Relaxed structures: LaFeSc2O6

In LaFeSc2O6, every Sc atom was replaced by Ti or Ga. Each began in the structure of LaFeSc2O6, and the atoms and the lattice relaxed within its symmetry.

LaFeTi2O6 (I-42m), held on the lattice of LaFeSc2O6, spin-polarized, relaxed in PBEsol (VASP):
{"group": "I-42m", "cell": {"a": 5.51, "c": 7.898}, "sites": [["Fe", "2a", 0, 0, 0], ["La", "2b", 0, 0, 0.5], ["O", "4c", 0, 0.5, 0], ["O", "8i", 0.1811, 0.1811, 0.7689], ["Ti", "4d", 0, 0.5, 0.25]]}
